Relaxed structures: HfMo5

In HfMo5, every Hf atom was replaced by Ti or Nb. Each began in the structure of HfMo5, and the atoms and the lattice relaxed within its symmetry.

HfMo5 (Cmmm), relaxed in AM05 (VASP):
{"group": "Cmmm", "cell": {"a": 4.465, "b": 9.544, "c": 4.472}, "sites": [["Hf", "2a", 0, 0, 0], ["Mo", "2c", 0, 0.5, 0.5], ["Mo", "4i", 0, 0.3281, 0], ["Mo", "4j", 0, 0.1707, 0.5]]}

HfMo5 (Cmmm), relaxed in vdW-DF3-opt1 (Quantum ESPRESSO):
{"group": "Cmmm", "cell": {"a": 4.483, "b": 9.58, "c": 4.489}, "sites": [["Hf", "2a", 0, 0, 0], ["Mo", "2c", 0, 0.5, 0.5], ["Mo", "4i", 0, 0.3281, 0], ["Mo", "4j", 0, 0.1706, 0.5]]}

HfMo5 (Cmmm), relaxed in HSEsol+SOC (our DFT code):
{"group": "Cmmm", "cell": {"a": 4.455, "b": 9.56, "c": 4.463}, "sites": [["Hf", "2a", 0, 0, 0], ["Mo", "2c", 0, 0.5, 0.5], ["Mo", "4i", 0, 0.327, 0], ["Mo", "4j", 0, 0.1712, 0.5]]}

TiMo5 (Cmmm), relaxed in r2SCAN (our DFT code):
{"group": "Cmmm", "cell": {"a": 4.444, "b": 9.46, "c": 4.451}, "sites": [["Mo", "2c", 0, 0.5, 0.5], ["Mo", "4i", 0, 0.33, 0], ["Mo", "4j", 0, 0.1678, 0.5], ["Ti", "2a", 0, 0, 0]]}

TiMo5 (Cmmm), relaxed in PBEsol (our DFT code):
{"group": "Cmmm", "cell": {"a": 4.416, "b": 9.387, "c": 4.42}, "sites": [["Mo", "2c", 0, 0.5, 0.5], ["Mo", "4i", 0, 0.3306, 0], ["Mo", "4j", 0, 0.1676, 0.5], ["Ti", "2a", 0, 0, 0]]}

TiMo5 (Cmmm), relaxed in vdW-DF3-opt1 (Quantum ESPRESSO):
{"group": "Cmmm", "cell": {"a": 4.425, "b": 9.404, "c": 4.428}, "sites": [["Mo", "2c", 0, 0.5, 0.5], ["Mo", "4i", 0, 0.3307, 0], ["Mo", "4j", 0, 0.1674, 0.5], ["Ti", "2a", 0, 0, 0]]}

TiMo5 (Cmmm), relaxed in HSE06 (our DFT code):
{"group": "Cmmm", "cell": {"a": 4.422, "b": 9.431, "c": 4.424}, "sites": [["Mo", "2c", 0, 0.5, 0.5], ["Mo", "4i", 0, 0.3294, 0], ["Mo", "4j", 0, 0.1681, 0.5], ["Ti", "2a", 0, 0, 0]]}

TiMo5 (Cmmm), relaxed in HSEsol+SOC (our DFT code):
{"group": "Cmmm", "cell": {"a": 4.396, "b": 9.37, "c": 4.397}, "sites": [["Mo", "2c", 0, 0.5, 0.5], ["Mo", "4i", 0, 0.3297, 0], ["Mo", "4j", 0, 0.168, 0.5], ["Ti", "2a", 0, 0, 0]]}

NbMo5 (Cmmm), relaxed in r2SCAN (our DFT code):
{"group": "Cmmm", "cell": {"a": 4.492, "b": 9.533, "c": 4.479}, "sites": [["Mo", "2c", 0, 0.5, 0.5], ["Mo", "4i", 0, 0.3314, 0], ["Mo", "4j", 0, 0.1681, 0.5], ["Nb", "2a", 0, 0, 0]]}

NbMo5 (Cmmm), relaxed in PBEsol (our DFT code):
{"group": "Cmmm", "cell": {"a": 4.46, "b": 9.465, "c": 4.448}, "sites": [["Mo", "2c", 0, 0.5, 0.5], ["Mo", "4i", 0, 0.3316, 0], ["Mo", "4j", 0, 0.1679, 0.5], ["Nb", "2a", 0, 0, 0]]}

NbMo5 (Cmmm), relaxed in AM05 (VASP):
{"group": "Cmmm", "cell": {"a": 4.457, "b": 9.457, "c": 4.443}, "sites": [["Mo", "2c", 0, 0.5, 0.5], ["Mo", "4i", 0, 0.3315, 0], ["Mo", "4j", 0, 0.1683, 0.5], ["Nb", "2a", 0, 0, 0]]}

NbMo5 (Cmmm), relaxed in vdW-DF3-opt1 (Quantum ESPRESSO):
{"group": "Cmmm", "cell": {"a": 4.469, "b": 9.485, "c": 4.459}, "sites": [["Mo", "2c", 0, 0.5, 0.5], ["Mo", "4i", 0, 0.3316, 0], ["Mo", "4j", 0, 0.1679, 0.5], ["Nb", "2a", 0, 0, 0]]}

NbMo5 (Cmmm), relaxed in HSE06 (our DFT code):
{"group": "Cmmm", "cell": {"a": 4.476, "b": 9.481, "c": 4.455}, "sites": [["Mo", "2c", 0, 0.5, 0.5], ["Mo", "4i", 0, 0.331, 0], ["Mo", "4j", 0, 0.1684, 0.5], ["Nb", "2a", 0, 0, 0]]}

NbMo5 (Cmmm), relaxed in HSEsol+SOC (our DFT code):
{"group": "Cmmm", "cell": {"a": 4.45, "b": 9.425, "c": 4.431}, "sites": [["Mo", "2c", 0, 0.5, 0.5], ["Mo", "4i", 0, 0.3311, 0], ["Mo", "4j", 0, 0.1683, 0.5], ["Nb", "2a", 0, 0, 0]]}

TiMo5 (Cmmm), held on the lattice of HfMo5, relaxed in r2SCAN (our DFT code):
{"group": "Cmmm", "cell": {"a": 4.502, "b": 9.648, "c": 4.513}, "sites": [["Mo", "2c", 0, 0.5, 0.5], ["Mo", "4i", 0, 0.3292, 0], ["Mo", "4j", 0, 0.1684, 0.5], ["Ti", "2a", 0, 0, 0]]}

TiMo5 (Cmmm), held on the lattice of HfMo5, relaxed in PBEsol (our DFT code):
{"group": "Cmmm", "cell": {"a": 4.475, "b": 9.566, "c": 4.481}, "sites": [["Mo", "2c", 0, 0.5, 0.5], ["Mo", "4i", 0, 0.3299, 0], ["Mo", "4j", 0, 0.1681, 0.5], ["Ti", "2a", 0, 0, 0]]}

TiMo5 (Cmmm), held on the lattice of HfMo5, relaxed in vdW-DF3-opt1 (Quantum ESPRESSO):
{"group": "Cmmm", "cell": {"a": 4.483, "b": 9.579, "c": 4.489}, "sites": [["Mo", "2c", 0, 0.5, 0.5], ["Mo", "4i", 0, 0.33, 0], ["Mo", "4j", 0, 0.1679, 0.5], ["Ti", "2a", 0, 0, 0]]}

TiMo5 (Cmmm), held on the lattice of HfMo5, relaxed in HSE06 (our DFT code):
{"group": "Cmmm", "cell": {"a": 4.483, "b": 9.634, "c": 4.49}, "sites": [["Mo", "2c", 0, 0.5, 0.5], ["Mo", "4i", 0, 0.3284, 0], ["Mo", "4j", 0, 0.1687, 0.5], ["Ti", "2a", 0, 0, 0]]}

TiMo5 (Cmmm), held on the lattice of HfMo5, relaxed in HSEsol+SOC (our DFT code):
{"group": "Cmmm", "cell": {"a": 4.455, "b": 9.56, "c": 4.463}, "sites": [["Mo", "2c", 0, 0.5, 0.5], ["Mo", "4i", 0, 0.3288, 0], ["Mo", "4j", 0, 0.1685, 0.5], ["Ti", "2a", 0, 0, 0]]}
